Relaxed structures: MnPdGa2

Films of MnPdGa2 with (110) faces were cut to different thicknesses. Each has the bulk's composition, and bare surfaces. The in-plane lattice was held at the bulk's, and all atoms relaxed.

The (110) surface of MnPdGa2 (P4/mmm), 3.9 Å film, spin-polarized, relaxed in PBEsol:
8
Lattice="6.9724 0 0 0 3.9287 0 0 0 14.9643" pbc="T T F"
Ga 1.81 0 6.444
Ga 5.163 0 6.444
Pd 3.486 1.964 6.423
Mn 0 1.964 6.618
Mn 0 0 8.346
Pd 3.486 0 8.541
Ga 1.81 1.964 8.521
Ga 5.163 1.964 8.521

The (110) surface of MnPdGa2 (P4/mmm), 5.9 Å film, spin-polarized, relaxed in PBEsol:
12
Lattice="6.9724 0 0 0 3.9287 0 0 0 16.9287" pbc="T T F"
Ga 1.759 0 6.362
Ga 5.214 0 6.362
Pd 3.486 1.964 6.414
Mn 0 1.964 6.589
Mn 0 0 8.464
Pd 3.486 0 8.464
Ga 1.789 1.964 8.464
Ga 5.183 1.964 8.464
Mn 0 1.964 10.34
Pd 3.486 1.964 10.515
Ga 1.759 0 10.567
Ga 5.214 0 10.567

The (110) surface of MnPdGa2 (P4/mmm), 7.9 Å film, spin-polarized, relaxed in PBEsol:
16
Lattice="6.9724 0 0 0 3.9287 0 0 0 18.893" pbc="T T F"
Ga 1.715 0 6.342
Ga 5.257 0 6.342
Pd 3.486 1.964 6.439
Mn 0 1.964 6.629
Ga 1.744 1.964 8.421
Ga 5.228 1.964 8.421
Mn 0 0 8.515
Pd 3.486 0 8.463
Mn 0 1.964 10.378
Pd 3.486 1.964 10.43
Ga 1.744 0 10.472
Ga 5.228 0 10.472
Mn 0 0 12.264
Pd 3.486 0 12.454
Ga 1.715 1.964 12.551
Ga 5.257 1.964 12.551
